Relaxed structures from a DFT study of H on Se's site in As2Se3 (P21/c)

They can include metastable forms and reference structures, such as a clean host or a free molecule. Learned potentials proposed many of the starting structures, and made any amorphous part.

A periodic cell (As24HSe35, charge +1), relaxed in r2SCAN+rVV10:
60
Lattice="0 9.9959 0 0.1042 0 12.0943 12.9675 0 0.0064" pbc="T T T"
As 8.093 6.748 0.1
As 3.738 6.676 0.152
As 12.472 6.61 0.323
Se 4.31 8.803 1.11
Se 8.752 8.811 1.116
Se 0.144 8.731 1.226
Se 1.907 1.96 1.502
Se 6.261 1.998 1.48
Se 10.57 2.053 1.514
Se 6.481 5.941 1.756
Se 2.317 5.856 1.907
Se 10.824 5.875 1.913
As 10.25 8.034 2.837
As 5.947 8.077 2.764
As 1.723 7.999 2.892
As 0.502 3 3.208
As 4.832 3 3.191
As 9.181 3.108 3.236
Se 4.256 0.885 4.201
Se 12.844 0.909 4.238
Se 8.618 0.983 4.224
Se 4.625 7.048 4.532
Se 8.797 7.014 4.494
Se 0.322 6.95 4.601
Se 2.081 3.781 4.868
Se 6.372 3.822 4.863
Se 10.74 3.88 4.953
As 2.733 1.736 5.91
As 7.078 1.797 5.927
As 11.378 1.814 5.97
As 10.278 8.061 6.148
As 6.021 8.282 6.132
As 1.759 8.157 6.151
H 10.492 6.781 6.977
Se 2.479 6.121 7.208
Se 6.55 6.21 7.233
Se 4.144 2.956 7.515
Se 8.459 3.035 7.533
Se 12.805 3.02 7.554
Se 8.869 9.064 7.841
Se 0.132 8.895 7.851
Se 4.496 9.137 7.854
As 4.03 6.99 8.841
As 8.19 6.997 8.854
As 2.733 1.967 9.237
As 7.071 1.995 9.246
As 11.401 1.977 9.256
As 0.287 7.029 9.303
Se 2.175 4.066 10.286
Se 6.458 4.093 10.264
Se 10.841 4.087 10.262
Se 2.391 8.036 10.527
Se 11.431 7.869 10.643
Se 6.824 7.99 10.594
Se 4.319 1.166 10.886
Se 8.641 1.208 10.912
Se 12.948 1.155 10.933
As 0.635 3.188 11.982
As 4.95 3.2 11.972
As 9.298 3.256 11.967

A periodic cell (As24HSe35, charge -1), relaxed in r2SCAN+rVV10:
60
Lattice="0 9.9959 0 0.1042 0 12.0943 12.9675 0 0.0064" pbc="T T T"
As 3.792 6.746 0.124
As 8.137 6.744 0.108
As 12.439 6.735 0.137
Se 8.764 8.802 1.14
Se 0.137 8.784 1.184
Se 4.443 8.78 1.182
Se 1.892 2.01 1.488
Se 6.269 2.009 1.492
Se 10.565 2.106 1.493
Se 2.267 5.871 1.838
Se 6.593 5.881 1.807
Se 10.911 5.876 1.838
As 6.044 7.984 2.842
As 1.682 7.979 2.861
As 10.283 7.987 2.868
As 0.472 3.028 3.207
As 4.844 3.01 3.204
As 9.203 3.227 3.221
Se 4.233 0.89 4.192
Se 12.804 0.913 4.193
Se 8.752 1.036 4.214
Se 8.875 7.002 4.542
Se 0.258 6.99 4.6
Se 4.633 6.979 4.558
Se 2.051 3.78 4.881
Se 6.392 3.779 4.886
Se 10.762 3.935 4.938
As 2.713 1.72 5.909
As 7.141 1.733 5.897
As 11.286 1.762 5.906
As 10.29 8.282 6.111
As 1.677 8.205 6.195
As 6.046 8.224 6.151
Se 2.412 6.159 7.209
Se 6.693 6.176 7.211
Se 4.134 2.917 7.514
Se 8.467 2.999 7.537
Se 12.772 2.966 7.518
Se 8.792 9.137 7.742
H 11.155 6.87 7.872
Se 0.17 8.97 7.908
Se 4.532 9.072 7.879
As 12.381 6.852 8.85
As 8.288 7.013 8.82
As 3.948 6.957 8.888
As 11.387 1.941 9.226
As 7.067 1.96 9.246
As 2.733 1.923 9.252
Se 2.157 4.049 10.237
Se 6.453 4.077 10.236
Se 10.806 4.07 10.214
Se 2.502 7.946 10.595
Se 6.847 7.923 10.575
Se 11.139 7.912 10.608
Se 4.308 1.154 10.931
Se 8.626 1.196 10.929
Se 12.94 1.157 10.918
As 0.619 3.217 11.946
As 9.28 3.272 11.946
As 4.961 3.212 11.963

A periodic cell (As24HSe35, atomic moments summing to 0.5 μB), relaxed in r2SCAN+rVV10:
60
Lattice="0 9.9959 0 0.1042 0 12.0943 12.9675 0 0.0064" pbc="T T T"
As 3.796 6.73 0.146
As 8.13 6.74 0.149
As 12.438 6.708 0.167
Se 0.131 8.776 1.185
Se 4.415 8.789 1.186
Se 8.75 8.811 1.168
Se 1.915 2.003 1.48
Se 6.275 2.016 1.479
Se 10.581 2.088 1.511
Se 2.277 5.878 1.867
Se 6.589 5.908 1.853
Se 10.896 5.905 1.876
As 1.683 7.994 2.867
As 5.999 8.023 2.854
As 10.304 8.033 2.852
As 0.526 3.044 3.197
As 4.843 3.011 3.189
As 9.201 3.156 3.239
Se 4.259 0.892 4.19
Se 12.853 0.944 4.202
Se 8.642 1.011 4.2
Se 0.273 6.971 4.595
Se 4.603 7.01 4.581
Se 8.902 7.019 4.561
Se 2.104 3.789 4.872
Se 6.377 3.811 4.878
Se 10.757 3.911 4.964
As 2.74 1.727 5.907
As 7.091 1.773 5.914
As 11.387 1.819 5.946
As 10.331 8.246 6.125
As 1.661 8.2 6.2
As 6 8.236 6.184
H 10.631 6.955 6.922
Se 2.343 6.154 7.243
Se 6.673 6.181 7.212
Se 4.147 2.931 7.52
Se 8.464 3.003 7.534
Se 12.817 3.014 7.54
Se 0.099 8.982 7.904
Se 4.488 9.056 7.91
Se 8.875 9.066 7.871
As 3.914 6.933 8.91
As 12.52 6.882 8.923
As 8.255 6.957 8.863
As 2.748 1.925 9.249
As 11.404 1.977 9.238
As 7.08 1.962 9.253
Se 2.17 4.048 10.239
Se 6.468 4.073 10.242
Se 10.813 4.093 10.234
Se 2.501 7.934 10.627
Se 6.848 7.929 10.6
Se 11.17 7.909 10.623
Se 4.321 1.159 10.925
Se 8.657 1.199 10.925
Se 12.94 1.168 10.925
As 0.638 3.219 11.953
As 4.964 3.217 11.964
As 9.294 3.266 11.96

A periodic cell (As24HSe35, charge +1), relaxed in r2SCAN+rVV10:
60
Lattice="0 9.9959 0 0.1042 0 12.0943 12.9675 0 0.0064" pbc="T T T"
As 3.8 6.747 0.157
As 8.126 6.747 0.165
As 12.448 6.749 0.198
Se 0.133 8.812 1.219
Se 4.449 8.809 1.18
Se 8.777 8.803 1.192
Se 2.063 1.976 1.406
Se 10.508 2.026 1.469
Se 6.232 2.064 1.459
Se 2.3 5.91 1.886
Se 6.597 5.915 1.877
Se 10.902 5.906 1.906
As 1.699 8.025 2.882
As 6.021 8.044 2.855
As 10.326 8.031 2.885
As 0.565 2.857 3.118
As 9.111 3.03 3.17
As 4.811 3.102 3.167
H 0.444 1.482 3.806
Se 8.495 0.925 4.174
Se 4.313 0.951 4.167
Se 0.282 7.009 4.585
Se 4.614 7.049 4.587
Se 8.918 7.038 4.606
Se 10.853 3.741 4.767
Se 1.976 3.752 4.846
Se 6.392 3.87 4.849
As 2.756 1.746 5.87
As 6.97 1.78 5.862
As 1.676 8.207 6.206
As 10.355 8.225 6.199
As 6.017 8.251 6.198
As 10.734 2.001 6.317
Se 2.358 6.154 7.225
Se 6.689 6.206 7.241
Se 10.993 6.154 7.227
Se 4.147 2.959 7.469
Se 8.517 3.021 7.458
Se 12.537 2.937 7.583
Se 0.167 9.025 7.933
Se 4.484 9.06 7.913
Se 8.863 9.076 7.934
As 3.911 6.936 8.914
As 12.557 6.901 8.929
As 8.249 6.965 8.929
As 2.791 1.92 9.203
As 7.042 1.91 9.261
As 11.341 1.857 9.442
Se 2.183 4.048 10.161
Se 6.518 4.086 10.175
Se 10.762 4.025 10.317
Se 2.499 7.944 10.633
Se 6.827 7.954 10.641
Se 11.163 7.935 10.654
Se 4.427 1.173 10.839
Se 8.544 1.143 10.955
Se 13.024 1.151 10.978
As 0.751 3.228 11.945
As 4.976 3.264 11.899
As 9.185 3.231 11.979

A periodic cell (As24HSe35, charge -1), relaxed in r2SCAN+rVV10:
60
Lattice="0 9.9959 0 0.1042 0 12.0943 12.9675 0 0.0064" pbc="T T T"
As 3.755 6.709 0.109
As 8.072 6.765 0.108
As 12.406 6.734 0.155
As 0.869 3.235 0.392
Se 4.444 8.793 1.094
Se 8.715 8.829 1.132
Se 0.102 8.806 1.153
Se 2.386 1.702 1.393
Se 6.26 2.047 1.407
Se 10.436 1.964 1.433
Se 6.581 5.915 1.843
Se 2.285 5.93 1.887
Se 10.846 5.935 1.867
As 5.969 8.042 2.812
As 1.661 8.075 2.842
As 10.268 8.065 2.832
As 0.605 2.193 2.935
As 4.849 3.027 3.141
As 9.254 3.007 3.272
Se 4.342 0.896 4.171
Se 8.571 0.922 4.243
Se 4.557 7.039 4.537
Se 0.228 7.099 4.538
Se 1.772 3.574 4.551
Se 8.89 7.043 4.568
Se 11.108 3.606 4.715
Se 6.425 3.84 4.799
H 12.749 1.222 5.384
As 2.716 1.73 5.79
As 7.058 1.828 5.928
As 11.509 1.713 6.152
As 1.67 8.256 6.171
As 5.913 8.278 6.179
As 10.299 8.259 6.172
Se 2.207 6.131 7.144
Se 6.643 6.214 7.17
Se 10.966 6.184 7.174
Se 4.087 3.02 7.316
Se 8.514 3.051 7.48
Se 12.806 3.065 7.691
Se 4.35 9.004 7.872
Se 0.176 9.066 7.934
Se 8.803 9.096 7.903
As 3.785 6.787 8.861
As 12.527 6.924 8.88
As 8.193 6.966 8.862
As 7.056 2.068 9.169
As 2.718 2.186 9.181
As 11.482 2.1 9.505
Se 2.334 4.314 10.144
Se 6.508 4.174 10.198
Se 10.779 4.199 10.424
Se 2.452 7.903 10.59
Se 6.769 7.963 10.578
Se 11.146 7.968 10.623
Se 4.396 1.251 10.716
Se 8.565 1.231 10.865
Se 0.12 1.379 11.127
As 4.95 3.268 11.866
As 9.16 3.253 11.997

A periodic cell (As24HSe35, atomic moments summing to 0.5 μB), relaxed in r2SCAN+rVV10:
60
Lattice="0 9.9959 0 0.1042 0 12.0943 12.9675 0 0.0064" pbc="T T T"
As 3.797 6.742 0.158
As 8.098 6.758 0.161
As 12.426 6.788 0.186
Se 0.14 8.84 1.216
Se 4.44 8.803 1.189
Se 8.722 8.82 1.199
Se 2.004 2.02 1.418
Se 6.234 2.04 1.479
Se 10.544 2.021 1.469
Se 2.279 5.918 1.878
Se 6.588 5.904 1.879
Se 10.887 5.943 1.884
As 1.697 8.036 2.881
As 5.997 8.023 2.873
As 10.283 8.051 2.882
As 0.503 3.005 3.088
As 4.825 3.047 3.195
As 9.225 3.052 3.236
H 0.262 1.622 3.734
Se 4.226 0.905 4.151
Se 8.633 0.937 4.223
Se 0.27 7.031 4.583
Se 4.595 6.998 4.592
Se 8.908 7.011 4.605
Se 10.928 3.759 4.827
Se 1.958 3.752 4.851
Se 6.395 3.788 4.88
As 2.697 1.712 5.856
As 7.066 1.735 5.913
As 11.424 1.767 6.027
As 1.68 8.202 6.21
As 5.997 8.212 6.2
As 10.323 8.216 6.212
Se 2.328 6.141 7.239
Se 6.666 6.162 7.243
Se 10.972 6.154 7.249
Se 4.108 2.894 7.463
Se 8.451 2.948 7.529
Se 12.778 2.984 7.61
Se 0.173 9.041 7.93
Se 4.475 9.039 7.915
Se 8.815 9.055 7.932
As 3.897 6.919 8.915
As 8.218 6.94 8.928
As 12.533 6.928 8.933
As 2.73 1.912 9.226
As 7.033 1.954 9.244
As 11.377 1.962 9.311
Se 2.186 4.059 10.182
Se 6.447 4.078 10.221
Se 10.758 4.085 10.288
Se 2.493 7.937 10.635
Se 6.803 7.963 10.635
Se 11.143 7.98 10.649
Se 4.32 1.158 10.895
Se 8.58 1.183 10.942
Se 12.964 1.192 10.959
As 0.705 3.25 11.943
As 4.929 3.227 11.941
As 9.233 3.242 11.978

A periodic cell (As24HSe35, charge +1), relaxed in r2SCAN+rVV10:
60
Lattice="0 9.9959 0 0.1042 0 12.0943 12.9675 0 0.0064" pbc="T T T"
As 8.088 6.737 0.144
As 12.473 6.696 0.156
Se 0.303 8.741 1.187
Se 8.767 8.793 1.174
Se 4.109 8.724 1.327
Se 1.922 1.985 1.448
Se 6.247 1.956 1.454
Se 10.571 1.984 1.468
Se 2.384 5.712 1.692
Se 6.533 5.917 1.85
Se 10.967 5.933 1.901
As 2.058 7.912 2.601
As 5.997 8.003 2.888
As 10.306 8.048 2.87
As 0.493 2.982 3.154
As 4.821 2.968 3.166
As 9.163 3.013 3.177
Se 4.219 0.877 4.215
Se 8.562 0.905 4.19
Se 12.884 0.885 4.203
Se 4.662 7.02 4.629
Se 8.87 7.039 4.565
Se 6.368 3.791 4.838
Se 10.716 3.82 4.844
Se 2.066 3.852 4.778
H 0.46 7.614 5.429
As 2.69 1.831 5.897
As 7.056 1.763 5.903
As 11.384 1.78 5.908
As 10.281 8.239 6.199
As 6.09 8.283 6.215
As 1.56 8.381 6.188
Se 2.313 6.276 7.073
Se 6.711 6.181 7.209
Se 10.9 6.186 7.253
Se 4.122 3.021 7.492
Se 8.467 2.984 7.495
Se 12.788 2.999 7.51
Se 4.566 9.096 7.913
Se 8.793 9.103 7.929
Se 0.11 9.097 7.997
As 3.905 6.936 8.745
As 12.51 6.934 8.909
As 8.227 6.963 8.918
As 2.734 1.983 9.218
As 7.077 1.968 9.223
As 11.39 1.971 9.23
Se 2.144 4.087 10.235
Se 6.494 4.076 10.235
Se 10.82 4.079 10.259
Se 2.517 7.913 10.533
Se 11.162 7.942 10.686
Se 6.782 7.969 10.661
Se 4.299 1.187 10.895
Se 8.646 1.177 10.893
Se 12.956 1.174 10.902
As 0.618 3.22 11.946
As 4.985 3.218 11.948
As 9.288 3.219 11.958
As 3.944 6.663 12.044

A periodic cell (As24HSe35, charge -1), relaxed in r2SCAN+rVV10:
60
Lattice="0 9.9959 0 0.1042 0 12.0943 12.9675 0 0.0064" pbc="T T T"
As 3.835 6.756 0.03
As 8.185 6.767 0.106
As 12.468 6.724 0.282
Se 4.546 8.8 1.048
Se 8.793 8.806 1.224
Se 1.981 2.023 1.439
Se 6.279 2.04 1.441
Se 0.181 8.701 1.427
Se 10.624 1.99 1.473
Se 6.626 5.885 1.796
Se 10.884 5.843 1.947
Se 2.425 5.907 1.915
As 6.077 8.015 2.762
As 10.31 7.957 2.925
As 2.022 8.01 2.961
As 0.544 3.033 3.116
As 9.223 3.035 3.183
As 4.872 3.053 3.166
Se 12.897 0.924 4.147
Se 4.28 0.94 4.167
Se 8.59 0.924 4.18
Se 4.628 7.045 4.5
Se 8.879 6.998 4.646
Se 2.094 3.824 4.781
Se 6.438 3.834 4.846
Se 10.762 3.804 4.886
H 12.972 7.462 5.401
As 1.359 8.134 5.636
As 11.423 1.733 5.907
As 2.726 1.773 5.868
As 7.092 1.787 5.902
As 10.358 8.221 6.226
As 5.969 8.272 6.158
Se 2.077 6.225 6.96
Se 6.611 6.23 7.234
Se 10.978 6.196 7.314
Se 12.83 2.921 7.515
Se 4.127 2.994 7.468
Se 8.517 2.981 7.509
Se 4.35 9.109 7.772
Se 8.821 9.098 7.909
Se 12.959 9.246 7.967
As 3.63 7 8.661
As 8.243 6.971 8.873
As 12.577 7.131 8.935
As 11.505 1.78 9.232
As 2.744 1.964 9.204
As 7.113 1.96 9.229
Se 10.93 3.981 10.228
Se 2.16 4.083 10.201
Se 6.519 4.084 10.209
Se 2.439 7.988 10.583
Se 6.85 7.966 10.614
Se 11.159 7.943 10.797
Se 0.115 1.12 10.935
Se 4.338 1.196 10.863
Se 8.662 1.182 10.915
As 0.649 3.231 11.928
As 4.983 3.248 11.913
As 9.382 3.241 11.926

A periodic cell (As24HSe35, atomic moments summing to 0.5 μB), relaxed in r2SCAN+rVV10:
60
Lattice="0 9.9959 0 0.1042 0 12.0943 12.9675 0 0.0064" pbc="T T T"
As 3.856 6.726 0.029
As 12.442 6.717 0.143
As 8.137 6.76 0.133
Se 0.199 8.738 1.185
Se 4.357 8.765 1.175
Se 8.805 8.813 1.187
Se 1.925 1.971 1.46
Se 6.245 1.986 1.468
Se 10.569 2.003 1.483
Se 2.319 5.787 1.733
Se 6.597 5.924 1.833
Se 10.959 5.884 1.896
As 1.739 7.811 2.799
As 6 8.036 2.823
As 10.355 8.001 2.861
As 0.503 2.999 3.15
As 4.833 3.013 3.179
As 9.17 3.031 3.196
Se 4.22 0.923 4.214
Se 8.572 0.921 4.201
Se 12.883 0.902 4.203
Se 4.632 7.03 4.569
Se 8.927 7.018 4.575
Se 2.049 3.839 4.804
Se 6.391 3.81 4.856
Se 10.737 3.815 4.866
H 0.321 7.556 5.558
As 2.704 1.815 5.916
As 7.061 1.771 5.915
As 11.385 1.768 5.923
As 6.041 8.25 6.164
As 10.348 8.228 6.171
As 1.504 8.331 6.18
Se 2.251 6.234 7.108
Se 6.711 6.2 7.213
Se 11.024 6.187 7.206
Se 4.121 3.018 7.51
Se 8.472 2.985 7.516
Se 12.786 2.995 7.525
Se 4.507 9.089 7.853
Se 8.85 9.099 7.89
Se 0.159 9.133 8.031
As 3.851 6.959 8.763
As 8.269 6.977 8.892
As 12.548 6.97 8.927
As 2.741 1.96 9.23
As 7.075 1.962 9.235
As 11.396 1.964 9.252
Se 2.154 4.069 10.232
Se 6.484 4.072 10.239
Se 10.812 4.081 10.252
Se 2.522 7.946 10.565
Se 6.854 7.991 10.62
Se 11.142 7.964 10.658
Se 4.314 1.167 10.893
Se 8.639 1.185 10.912
Se 12.953 1.173 10.931
As 4.965 3.214 11.947
As 0.646 3.223 11.953
As 9.292 3.232 11.961

A periodic cell (As24HSe35, atomic moments summing to 0.5 μB), relaxed in r2SCAN+rVV10:
60
Lattice="0 9.9959 0 0.1042 0 12.0943 12.9675 0 0.0064" pbc="T T T"
As 3.77 6.726 0.101
As 8.148 6.728 0.137
As 12.463 6.711 0.108
Se 0.112 8.769 1.164
Se 4.417 8.762 1.172
Se 8.797 8.786 1.174
Se 1.913 2.004 1.481
Se 6.269 2.018 1.48
Se 10.582 2.081 1.499
Se 2.25 5.886 1.83
Se 6.599 5.897 1.832
Se 10.936 5.876 1.835
As 6.004 8.006 2.841
As 10.358 7.987 2.85
As 1.674 7.992 2.853
As 0.501 3.03 3.194
As 4.846 3.013 3.197
As 9.217 3.161 3.232
Se 4.247 0.891 4.184
Se 12.846 0.916 4.188
Se 8.664 1.005 4.18
Se 0.266 6.993 4.591
Se 4.601 6.988 4.559
Se 8.913 7.028 4.584
Se 2.072 3.781 4.871
Se 6.394 3.8 4.88
Se 10.771 3.914 4.951
As 2.729 1.723 5.903
As 7.111 1.756 5.901
As 11.369 1.797 5.922
As 10.23 8.398 6.071
As 1.68 8.204 6.196
As 5.992 8.228 6.159
Se 2.408 6.148 7.193
Se 6.664 6.182 7.207
Se 4.143 2.925 7.51
Se 8.472 2.982 7.534
Se 12.807 2.986 7.53
H 11.085 6.899 7.863
Se 0.155 8.992 7.898
Se 4.504 9.073 7.894
Se 8.807 9.096 7.855
As 12.354 6.863 8.794
As 3.92 6.947 8.886
As 8.246 6.946 8.854
As 2.746 1.919 9.242
As 11.401 1.953 9.233
As 7.07 1.954 9.252
Se 2.162 4.04 10.23
Se 6.464 4.071 10.236
Se 10.816 4.074 10.23
Se 2.479 7.941 10.586
Se 6.856 7.926 10.596
Se 11.135 7.908 10.593
Se 4.32 1.161 10.924
Se 8.635 1.188 10.936
Se 12.946 1.161 10.92
As 0.635 3.217 11.949
As 4.958 3.221 11.961
As 9.29 3.258 11.953

A periodic cell (As24HSe35, atomic moments summing to 0.5 μB), relaxed in r2SCAN+rVV10:
60
Lattice="0 9.9959 0 0.1042 0 12.0943 12.9675 0 0.0064" pbc="T T T"
As 3.752 6.707 0.101
As 8.133 6.68 0.14
As 12.451 6.656 0.128
Se 0.09 8.728 1.163
Se 8.795 8.738 1.165
Se 4.389 8.751 1.165
Se 1.919 1.961 1.478
Se 6.276 1.995 1.477
Se 10.576 2.028 1.498
Se 2.246 5.852 1.835
Se 6.572 5.875 1.837
Se 10.925 5.828 1.858
As 5.979 7.991 2.832
As 10.344 7.947 2.857
As 1.656 7.96 2.851
As 0.507 2.994 3.186
As 4.852 2.996 3.192
As 9.215 3.124 3.223
Se 4.262 0.873 4.185
Se 12.851 0.884 4.189
Se 8.643 0.977 4.179
Se 0.244 6.958 4.584
Se 4.58 6.989 4.562
Se 8.89 7.001 4.587
Se 2.074 3.76 4.862
Se 6.403 3.787 4.87
Se 10.766 3.88 4.941
As 2.74 1.708 5.901
As 7.103 1.742 5.903
As 11.362 1.763 5.915
As 10.215 8.394 6.054
As 1.625 8.18 6.205
As 5.973 8.223 6.164
Se 2.39 6.132 7.191
Se 6.642 6.17 7.201
Se 4.146 2.92 7.507
Se 12.801 2.943 7.524
Se 8.483 2.963 7.528
H 11.032 6.738 7.909
Se 0.077 8.915 7.903
Se 4.482 9.059 7.899
Se 8.81 9.063 7.863
As 12.313 6.773 8.808
As 8.238 6.907 8.846
As 3.9 6.928 8.886
As 2.757 1.9 9.238
As 7.078 1.931 9.241
As 11.402 1.908 9.23
Se 2.152 4.013 10.231
Se 6.483 4.045 10.236
Se 10.822 4.026 10.234
Se 11.109 7.828 10.612
Se 2.452 7.915 10.584
Se 6.854 7.886 10.593
Se 4.337 1.144 10.912
Se 8.635 1.145 10.925
Se 12.957 1.111 10.907
As 0.633 3.166 11.945
As 4.969 3.202 11.958
As 9.289 3.207 11.954

A periodic cell (As24HSe35, charge -1), relaxed in r2SCAN+rVV10:
60
Lattice="0 9.9959 0 0.1042 0 12.0943 12.9675 0 0.0064" pbc="T T T"
As 3.824 6.744 0.131
As 12.211 6.745 0.059
As 8.314 6.875 0.173
Se 0.044 8.747 1.175
Se 4.469 8.79 1.188
Se 8.63 8.889 1.402
Se 1.919 2.014 1.495
Se 6.281 2.066 1.51
Se 10.576 2.129 1.537
Se 2.31 5.906 1.848
Se 6.609 5.884 1.854
Se 10.798 5.889 1.946
As 1.707 8.05 2.766
As 6.025 7.961 2.872
As 10.269 8.002 2.962
As 0.513 3.041 3.207
As 4.858 3.072 3.221
As 9.201 3.183 3.27
Se 4.268 0.929 4.189
Se 12.858 0.924 4.2
Se 8.629 1.026 4.224
Se 0.336 7.03 4.532
Se 4.543 7.004 4.613
Se 8.898 6.957 4.697
Se 2.079 3.793 4.89
Se 6.39 3.836 4.924
Se 10.786 3.884 4.984
As 2.743 1.726 5.911
As 7.084 1.78 5.944
As 11.382 1.767 5.949
As 1.642 8.183 6.225
As 5.949 8.234 6.185
As 10.313 8.277 6.191
H 12.269 6.192 6.511
Se 2.426 6.13 7.204
Se 6.624 6.212 7.268
Se 4.146 2.919 7.538
Se 12.813 2.926 7.567
Se 8.471 2.995 7.568
As 11.493 6.69 7.717
Se 4.476 9.082 7.947
Se 8.821 9.113 7.896
Se 12.94 8.619 7.956
As 3.895 6.949 8.924
As 8.243 6.999 8.896
As 2.765 1.901 9.274
As 11.377 1.923 9.272
As 7.082 1.961 9.296
Se 2.152 4.024 10.24
Se 10.825 4.074 10.238
Se 6.478 4.088 10.258
Se 2.447 7.896 10.637
Se 6.893 7.963 10.659
Se 10.829 7.91 10.791
Se 12.916 1.133 10.957
Se 4.34 1.175 10.963
Se 8.642 1.21 10.992
As 0.625 3.204 11.959
As 4.97 3.253 11.985
As 9.297 3.303 11.974

A periodic cell (As24HSe35, charge -1), relaxed in r2SCAN+rVV10:
60
Lattice="0 9.9959 0 0.1042 0 12.0943 12.9675 0 0.0064" pbc="T T T"
As 3.797 6.79 0.13
As 8.071 6.761 0.129
As 12.404 6.758 0.079
Se 0.065 8.794 1.187
Se 4.48 8.78 1.239
Se 8.695 8.785 1.213
Se 1.908 2.04 1.498
Se 6.246 2.004 1.495
Se 10.565 2.073 1.526
Se 6.493 5.802 1.728
Se 2.259 5.903 1.826
Se 10.881 5.872 1.754
As 1.671 8.017 2.817
As 6.13 7.882 2.881
As 10.157 7.877 2.975
As 4.84 3.011 3.218
As 0.519 3.093 3.209
As 9.163 3.139 3.253
Se 4.226 0.893 4.203
Se 8.662 0.964 4.219
Se 12.879 0.975 4.203
Se 8.675 6.797 4.407
Se 0.303 7.049 4.584
Se 4.637 6.954 4.588
Se 2.102 3.827 4.889
Se 6.397 3.765 4.907
Se 10.711 3.901 4.973
As 7.093 1.702 5.916
As 2.727 1.755 5.922
As 11.404 1.806 5.951
As 6.069 8.146 6.179
As 1.745 8.251 6.173
As 10.592 7.341 6.788
H 9.801 6.09 7.194
Se 2.387 6.203 7.235
Se 6.599 6.114 7.307
Se 4.15 2.938 7.54
Se 12.792 3.061 7.544
Se 8.459 2.92 7.554
Se 9.018 8.827 7.881
Se 4.547 9.077 7.876
Se 0.284 9.16 7.875
As 12.289 7.072 8.689
As 3.914 6.993 8.928
As 8.131 6.905 9.008
As 11.411 1.982 9.247
As 2.728 1.94 9.256
As 7.07 1.908 9.28
Se 2.162 4.073 10.243
Se 6.442 4.03 10.251
Se 10.813 4.091 10.251
Se 2.47 7.99 10.623
Se 6.743 8.007 10.643
Se 11.108 7.999 10.572
Se 12.949 1.192 10.939
Se 4.269 1.146 10.951
Se 8.66 1.181 10.95
As 4.931 3.204 11.98
As 0.634 3.257 11.961
As 9.293 3.261 11.977

A periodic cell (As24HSe35, atomic moments summing to 0.6 μB), relaxed in r2SCAN+rVV10:
60
Lattice="0 9.9959 0 0.1042 0 12.0943 12.9675 0 0.0064" pbc="T T T"
As 12.456 6.746 0.094
As 3.763 6.773 0.145
As 8.094 6.758 0.181
Se 0.072 8.802 1.183
Se 4.411 8.816 1.213
Se 8.765 8.788 1.251
Se 1.933 2.034 1.493
Se 6.272 2.015 1.499
Se 10.594 2.054 1.517
Se 10.943 5.857 1.797
Se 2.245 5.914 1.859
Se 6.542 5.9 1.855
As 1.662 8.036 2.845
As 10.312 7.915 2.911
As 5.971 8.01 2.88
As 4.857 3.016 3.217
As 0.535 3.066 3.207
As 9.2 3.093 3.248
Se 4.243 0.906 4.215
Se 8.663 0.946 4.227
Se 12.919 0.946 4.208
Se 8.825 6.799 4.463
Se 0.289 7.044 4.598
Se 4.568 6.982 4.597
Se 2.109 3.823 4.884
Se 6.416 3.773 4.902
Se 10.76 3.846 4.967
As 7.104 1.718 5.927
As 2.741 1.766 5.933
As 11.434 1.766 5.958
As 1.715 8.245 6.187
As 5.99 8.169 6.209
As 10.288 7.315 6.432
H 9.693 6.065 7.089
Se 6.528 6.113 7.303
Se 2.331 6.193 7.263
Se 4.163 2.957 7.541
Se 12.808 3.039 7.546
Se 8.483 2.933 7.552
Se 8.946 8.804 7.805
Se 0.206 9.138 7.887
Se 4.494 9.075 7.919
As 12.318 7.064 8.694
As 3.88 6.972 8.944
As 8.104 6.877 8.978
As 7.087 1.918 9.274
As 2.746 1.961 9.258
As 11.422 1.98 9.253
Se 10.812 4.089 10.247
Se 6.488 4.04 10.261
Se 2.174 4.085 10.251
Se 2.452 7.986 10.646
Se 11.152 7.981 10.581
Se 6.785 7.99 10.674
Se 4.304 1.173 10.94
Se 8.67 1.161 10.944
Se 12.965 1.193 10.941
As 4.965 3.22 11.984
As 9.301 3.237 11.974
As 0.651 3.25 11.967
